Relaxed structures: Sb2SSeTe

In Sb2SSeTe, a fraction x of the Sb atoms was replaced by Bi. Every composition used one cell of 10 atoms with 4 of these sites, and the atoms and the lattice relaxed.

Sb2SSeTe (P21/m), relaxed in HSE06+D3 (VASP):
{"group": "P2_1/m", "cell": {"a": 7.234, "b": 4.051, "c": 10.289, "beta": 104.32}, "sites": [["S", "2e", 0.0077, 0.25, 0.3146], ["Sb", "2e", 0.1178, 0.75, 0.1721], ["Sb", "2e", 0.3383, 0.75, 0.7991], ["Se", "2e", 0.2325, 0.25, 0.0045], ["Te", "2e", 0.4437, 0.25, 0.6333]]}

Sb2SSeTe (P21/m), relaxed in rev-vdW-DF2 (VASP):
{"group": "P2_1/m", "cell": {"a": 7.097, "b": 4.098, "c": 10.172, "beta": 104.9}, "sites": [["S", "2e", 0.0316, 0.25, 0.3293], ["Sb", "2e", 0.1438, 0.75, 0.1873], ["Sb", "2e", 0.3333, 0.75, 0.8085], ["Se", "2e", 0.2474, 0.25, 0.0065], ["Te", "2e", 0.4371, 0.25, 0.6275]]}

BiSb3S2Se2Te2 (Pm), relaxed in rev-vdW-DF2 (VASP):
{"group": "Pm", "cell": {"a": 7.123, "b": 4.112, "c": 10.282, "beta": 105.25}, "sites": [["Bi", "1b", 0.3383, 0.5, 0.8128], ["S", "1a", 0.0347, 0, 0.329], ["S", "1b", 0.9529, 0.5, 0.6702], ["Sb", "1a", 0.6668, 0, 0.1876], ["Sb", "1a", 0.85, 0, 0.8083], ["Sb", "1b", 0.1492, 0.5, 0.1924], ["Se", "1a", 0.2478, 0, 0.0107], ["Se", "1b", 0.7531, 0.5, 0.9951], ["Te", "1a", 0.4416, 0, 0.6248], ["Te", "1b", 0.5657, 0.5, 0.3691]]}

BiSb3S2Se2Te2 (Pm), relaxed in r2SCAN+D3(BJ) (VASP):
{"group": "Pm", "cell": {"a": 7.073, "b": 4.085, "c": 10.434, "beta": 105.26}, "sites": [["Bi", "1b", 0.3383, 0.5, 0.8146], ["S", "1a", 0.0344, 0, 0.3199], ["S", "1b", 0.952, 0.5, 0.6792], ["Sb", "1a", 0.6687, 0, 0.1867], ["Sb", "1a", 0.8507, 0, 0.8138], ["Sb", "1b", 0.1484, 0.5, 0.1858], ["Se", "1a", 0.2466, 0, 0.0094], ["Se", "1b", 0.7532, 0.5, 0.9964], ["Te", "1a", 0.443, 0, 0.6324], ["Te", "1b", 0.5648, 0.5, 0.3617]]}

BiSbSSeTe (Pm), relaxed in rev-vdW-DF2 (VASP):
{"group": "Pm", "cell": {"a": 7.188, "b": 4.147, "c": 10.26, "beta": 105.12}, "sites": [["Bi", "1b", 0.1475, 0.5, 0.1927], ["Bi", "1b", 0.3376, 0.5, 0.8077], ["S", "1a", 0.0244, 0, 0.3341], ["S", "1b", 0.9559, 0.5, 0.6721], ["Sb", "1a", 0.668, 0, 0.1895], ["Sb", "1a", 0.8537, 0, 0.8103], ["Se", "1a", 0.2465, 0, 0.0064], ["Se", "1b", 0.7504, 0.5, 0.9931], ["Te", "1a", 0.445, 0, 0.6238], ["Te", "1b", 0.5711, 0.5, 0.3702]]}

BiSbSSeTe (Pm), relaxed in r2SCAN+D3(BJ) (VASP):
{"group": "Pm", "cell": {"a": 7.151, "b": 4.122, "c": 10.4, "beta": 105.11}, "sites": [["Bi", "1b", 0.1462, 0.5, 0.186], ["Bi", "1b", 0.3381, 0.5, 0.8082], ["S", "1a", 0.0228, 0, 0.3255], ["S", "1b", 0.9563, 0.5, 0.6812], ["Sb", "1a", 0.6703, 0, 0.1896], ["Sb", "1a", 0.8557, 0, 0.8163], ["Se", "1a", 0.2435, 0, 0.0048], ["Se", "1b", 0.7509, 0.5, 0.9943], ["Te", "1a", 0.4461, 0, 0.6307], ["Te", "1b", 0.5702, 0.5, 0.3634]]}

Bi3SbS2Se2Te2 (Pm), relaxed in rev-vdW-DF2 (VASP):
{"group": "Pm", "cell": {"a": 7.214, "b": 4.164, "c": 10.366, "beta": 105.34}, "sites": [["Bi", "1a", 0.6628, 0, 0.1858], ["Bi", "1b", 0.1514, 0.5, 0.1959], ["Bi", "1b", 0.3368, 0.5, 0.811], ["S", "1a", 0.0386, 0, 0.3347], ["S", "1b", 0.9536, 0.5, 0.672], ["Sb", "1a", 0.8491, 0, 0.8058], ["Se", "1a", 0.247, 0, 0.0052], ["Se", "1b", 0.7505, 0.5, 0.9893], ["Te", "1a", 0.4434, 0, 0.6275], ["Te", "1b", 0.5667, 0.5, 0.3728]]}

Bi3SbS2Se2Te2 (Pm), relaxed in r2SCAN+D3(BJ) (VASP):
{"group": "Pm", "cell": {"a": 7.169, "b": 4.14, "c": 10.522, "beta": 105.39}, "sites": [["Bi", "1a", 0.6635, 0, 0.1839], ["Bi", "1b", 0.1518, 0.5, 0.191], ["Bi", "1b", 0.3369, 0.5, 0.8135], ["S", "1a", 0.0395, 0, 0.3261], ["S", "1b", 0.9521, 0.5, 0.6806], ["Sb", "1a", 0.8486, 0, 0.8099], ["Se", "1a", 0.2474, 0, 0.0042], ["Se", "1b", 0.7496, 0.5, 0.9901], ["Te", "1a", 0.4448, 0, 0.6353], ["Te", "1b", 0.5658, 0.5, 0.3654]]}

Bi2SSeTe (P21/m), relaxed in rev-vdW-DF2 (VASP):
{"group": "P2_1/m", "cell": {"a": 7.267, "b": 4.202, "c": 10.329, "beta": 105.09}, "sites": [["Bi", "2e", 0.1482, 0.75, 0.1949], ["Bi", "2e", 0.3364, 0.75, 0.8096], ["S", "2e", 0.0356, 0.25, 0.3338], ["Se", "2e", 0.2488, 0.25, 0.0073], ["Te", "2e", 0.4372, 0.25, 0.6263]]}
